Relaxed structures: ZrRuFeAl

In ZrRuFeAl, every Fe atom was replaced by Mn, Co, Cu or Os. Each began in the structure of ZrRuFeAl, and the atoms and the lattice relaxed within its symmetry.

ZrRuFeAl (F-43m), spin-polarized, relaxed in LDA (GPAW):
{"group": "F-43m", "cell": {"a": 6.06}, "sites": [["Al", "4b", 0, 0, 0.5], ["Fe", "4c", 0.25, 0.25, 0.25], ["Ru", "4d", 0.25, 0.25, 0.75], ["Zr", "4a", 0, 0, 0]]}

ZrRuFeAl (F-43m), spin-polarized, relaxed in r2SCAN (VASP):
{"group": "F-43m", "cell": {"a": 6.17}, "sites": [["Al", "4b", 0, 0, 0.5], ["Fe", "4c", 0.25, 0.25, 0.25], ["Ru", "4d", 0.25, 0.25, 0.75], ["Zr", "4a", 0, 0, 0]]}

ZrRuFeAl (F-43m), spin-polarized, relaxed in TM (VASP):
{"group": "F-43m", "cell": {"a": 6.141}, "sites": [["Al", "4b", 0, 0, 0.5], ["Fe", "4c", 0.25, 0.25, 0.25], ["Ru", "4d", 0.25, 0.25, 0.75], ["Zr", "4a", 0, 0, 0]]}

ZrRuMnAl (F-43m), spin-polarized, relaxed in LDA (GPAW):
{"group": "F-43m", "cell": {"a": 6.118}, "sites": [["Al", "4b", 0, 0, 0.5], ["Mn", "4c", 0.25, 0.25, 0.25], ["Ru", "4d", 0.25, 0.25, 0.75], ["Zr", "4a", 0, 0, 0]]}

ZrRuMnAl (F-43m), spin-polarized, relaxed in TM (VASP):
{"group": "F-43m", "cell": {"a": 6.206}, "sites": [["Al", "4b", 0, 0, 0.5], ["Mn", "4c", 0.25, 0.25, 0.25], ["Ru", "4d", 0.25, 0.25, 0.75], ["Zr", "4a", 0, 0, 0]]}

ZrRuCoAl (F-43m), relaxed in LDA (GPAW):
{"group": "F-43m", "cell": {"a": 6.063}, "sites": [["Al", "4b", 0, 0, 0.5], ["Co", "4c", 0.25, 0.25, 0.25], ["Ru", "4d", 0.25, 0.25, 0.75], ["Zr", "4a", 0, 0, 0]]}

ZrRuCoAl (F-43m), relaxed in TM (VASP):
{"group": "F-43m", "cell": {"a": 6.134}, "sites": [["Al", "4b", 0, 0, 0.5], ["Co", "4c", 0.25, 0.25, 0.25], ["Ru", "4d", 0.25, 0.25, 0.75], ["Zr", "4a", 0, 0, 0]]}

ZrRuCuAl (F-43m), relaxed in LDA (GPAW):
{"group": "F-43m", "cell": {"a": 6.168}, "sites": [["Al", "4b", 0, 0, 0.5], ["Cu", "4c", 0.25, 0.25, 0.25], ["Ru", "4d", 0.25, 0.25, 0.75], ["Zr", "4a", 0, 0, 0]]}

ZrRuCuAl (F-43m), relaxed in TM (VASP):
{"group": "F-43m", "cell": {"a": 6.234}, "sites": [["Al", "4b", 0, 0, 0.5], ["Cu", "4c", 0.25, 0.25, 0.25], ["Ru", "4d", 0.25, 0.25, 0.75], ["Zr", "4a", 0, 0, 0]]}

ZrRuOsAl (F-43m), relaxed in LDA (GPAW):
{"group": "F-43m", "cell": {"a": 6.195}, "sites": [["Al", "4b", 0, 0, 0.5], ["Os", "4c", 0.25, 0.25, 0.25], ["Ru", "4d", 0.25, 0.25, 0.75], ["Zr", "4a", 0, 0, 0]]}

ZrRuOsAl (F-43m), relaxed in r2SCAN (VASP):
{"group": "F-43m", "cell": {"a": 6.279}, "sites": [["Al", "4b", 0, 0, 0.5], ["Os", "4c", 0.25, 0.25, 0.25], ["Ru", "4d", 0.25, 0.25, 0.75], ["Zr", "4a", 0, 0, 0]]}

ZrRuOsAl (F-43m), relaxed in TM (VASP):
{"group": "F-43m", "cell": {"a": 6.259}, "sites": [["Al", "4b", 0, 0, 0.5], ["Os", "4c", 0.25, 0.25, 0.25], ["Ru", "4d", 0.25, 0.25, 0.75], ["Zr", "4a", 0, 0, 0]]}

ZrRuOsAl (F-43m), relaxed in HSE06 (VASP):
{"group": "F-43m", "cell": {"a": 6.256}, "sites": [["Al", "4b", 0, 0, 0.5], ["Os", "4c", 0.25, 0.25, 0.25], ["Ru", "4d", 0.25, 0.25, 0.75], ["Zr", "4a", 0, 0, 0]]}

ZrRuOsAl (F-43m), held on the lattice of ZrRuFeAl, relaxed in PBEsol (VASP):
{"group": "F-43m", "cell": {"a": 6.119}, "sites": [["Al", "4b", 0, 0, 0.5], ["Os", "4c", 0.25, 0.25, 0.25], ["Ru", "4d", 0.25, 0.25, 0.75], ["Zr", "4a", 0, 0, 0]]}

ZrRuOsAl (F-43m), held on the lattice of ZrRuFeAl, relaxed in LDA (GPAW):
{"group": "F-43m", "cell": {"a": 6.06}, "sites": [["Al", "4b", 0, 0, 0.5], ["Os", "4c", 0.25, 0.25, 0.25], ["Ru", "4d", 0.25, 0.25, 0.75], ["Zr", "4a", 0, 0, 0]]}

ZrRuOsAl (F-43m), held on the lattice of ZrRuFeAl, relaxed in TM (VASP):
{"group": "F-43m", "cell": {"a": 6.14}, "sites": [["Al", "4b", 0, 0, 0.5], ["Os", "4c", 0.25, 0.25, 0.25], ["Ru", "4d", 0.25, 0.25, 0.75], ["Zr", "4a", 0, 0, 0]]}
